Relaxed structures: MgZn2S3

One point defect at a time was put into MgZn2S3: Zn-on-Mg antisite; S vacancy (next to 4 Zn); Cu interstitial. The perfect cell has 30 atoms. Its lattice was held, and the atoms relaxed.

A neutral Zn-on-Mg antisite in MgZn2S3 (I-4m2), 30-atom cell, relaxed in r2SCAN (VASP):
{"group": "I-4", "cell": {"a": 8.652, "c": 16.464}, "sites": [["Mg", "8g", 0.1038, 0.3004, 0.9995], ["S", "2c", 0, 0.5, 0.25], ["S", "4f", 0, 0.5, 0.5888], ["S", "8g", 0.0969, 0.807, 0.4134], ["S", "8g", 0.0976, 0.7984, 0.0888], ["S", "8g", 0.1015, 0.7995, 0.7507], ["Zn", "2b", 0, 0, 0.5], ["Zn", "4e", 0, 0, 0.1695], ["Zn", "8g", 0.098, 0.2984, 0.669], ["Zn", "8g", 0.0991, 0.2989, 0.331]]}

A neutral Zn-on-Mg antisite in MgZn2S3 (I-4m2), 30-atom cell, relaxed in PBEsol (GPAW):
{"group": "I-4", "cell": {"a": 8.604, "c": 16.438}, "sites": [["Mg", "8g", 0.1044, 0.8005, 0.2495], ["S", "2b", 0, 0, 0.5], ["S", "4e", 0, 0, 0.1602], ["S", "8g", 0.0963, 0.3082, 0.6629], ["S", "8g", 0.0973, 0.2981, 0.3397], ["S", "8g", 0.1016, 0.2995, 0.0008], ["Zn", "2d", 0, 0.5, 0.75], ["Zn", "4f", 0, 0.5, 0.0803], ["Zn", "8g", 0.098, 0.7981, 0.9193], ["Zn", "8g", 0.0988, 0.7987, 0.5807]]}

A neutral S vacancy (next to 4 Zn) in MgZn2S3 (I-4m2), 30-atom cell, relaxed in r2SCAN (VASP):
29
Lattice="-3.8693 -7.7386 0 7.7386 -3.8693 0 -1.9347 5.804 8.2322" pbc="T T T"
Mg 1.915 -9.672 0.029
Mg 1.918 -1.958 0.007
Mg 5.737 -5.877 0.059
Mg -1.863 -5.748 0.06
S 3.869 -9.677 1.473
S 3.758 -5.925 1.524
S -0.022 -1.983 1.476
S 3.863 -1.967 1.494
S 0.053 -5.909 1.576
Zn -0.106 -3.923 2.812
Zn 3.88 -3.945 2.763
Zn 0.067 -0.028 2.784
Zn 0.405 -7.882 3.017
Zn 3.417 -7.877 3
S -2.097 -3.862 4.095
S 1.896 -3.844 4.108
S -1.914 0.029 4.075
S 2.058 -0.003 4.095
Zn 5.788 -1.623 5.046
Zn -1.935 -1.912 5.391
Zn 1.879 1.941 5.404
Zn 1.957 -1.882 5.468
Zn 1.902 -5.433 5.721
S 3.958 -1.912 6.696
S -0.099 1.983 6.663
S -3.864 -1.907 6.801
S -0.015 -1.937 6.759
S 3.811 1.9 6.802
Mg -0.057 0.05 8.193

A neutral S vacancy (next to 4 Zn) in MgZn2S3 (I-4m2), 30-atom cell, relaxed in PBEsol (GPAW):
29
Lattice="-3.8478 -7.6956 0 7.6956 -3.8478 0 -1.9239 5.7717 8.2192" pbc="T T T"
Mg 1.907 -9.618 0.03
Mg 1.909 -1.949 0.007
Mg 5.697 -5.849 0.06
Mg -1.848 -5.71 0.06
S 3.851 -9.619 1.49
S 3.728 -5.902 1.543
S -0.023 -1.976 1.488
S 3.843 -1.957 1.513
S 0.055 -5.89 1.599
Zn -0.111 -3.906 2.816
Zn 3.86 -3.928 2.768
Zn 0.072 -0.029 2.783
Zn 0.413 -7.845 3.029
Zn 3.391 -7.833 3.005
S -2.095 -3.836 4.087
S 1.884 -3.819 4.096
S -1.899 0.037 4.069
S 2.054 -0.002 4.085
Zn 5.756 -1.6 5.024
Zn -1.924 -1.894 5.379
Zn 1.868 1.933 5.388
Zn 1.948 -1.873 5.452
Zn 1.891 -5.41 5.699
S -0.109 1.976 6.627
S -0.013 -1.924 6.733
S 3.947 -1.9 6.66
S -3.838 -1.894 6.777
S 3.782 1.886 6.777
Mg -0.063 0.056 8.179

A neutral Cu interstitial in MgZn2S3 (I-4m2), 30-atom cell, relaxed in r2SCAN (VASP):
{"group": "I-4", "cell": {"a": 8.652, "c": 16.464}, "sites": [["Cu", "2b", 0, 0, 0.5], ["Mg", "2a", 0, 0, 0], ["Mg", "8g", 0.1021, 0.3053, 0.4997], ["S", "2d", 0, 0.5, 0.75], ["S", "4f", 0, 0.5, 0.0904], ["S", "8g", 0.097, 0.8012, 0.2515], ["S", "8g", 0.1031, 0.7925, 0.589], ["S", "8g", 0.1032, 0.8031, 0.9111], ["Zn", "4e", 0, 0, 0.3325], ["Zn", "8g", 0.092, 0.2943, 0.8279], ["Zn", "8g", 0.1004, 0.301, 0.1704]]}

A neutral Cu interstitial in MgZn2S3 (I-4m2), 30-atom cell, relaxed in PBEsol (GPAW):
{"group": "I-4", "cell": {"a": 8.604, "c": 16.438}, "sites": [["Cu", "2d", 0, 0.5, 0.75], ["Mg", "2c", 0, 0.5, 0.25], ["Mg", "8g", 0.1023, 0.8059, 0.7497], ["S", "2a", 0, 0, 0], ["S", "4e", 0, 0, 0.3416], ["S", "8g", 0.097, 0.3013, 0.5015], ["S", "8g", 0.1027, 0.2929, 0.8398], ["S", "8g", 0.103, 0.3032, 0.16], ["Zn", "4f", 0, 0.5, 0.5824], ["Zn", "8g", 0.0925, 0.7944, 0.0776], ["Zn", "8g", 0.1004, 0.8009, 0.4209]]}
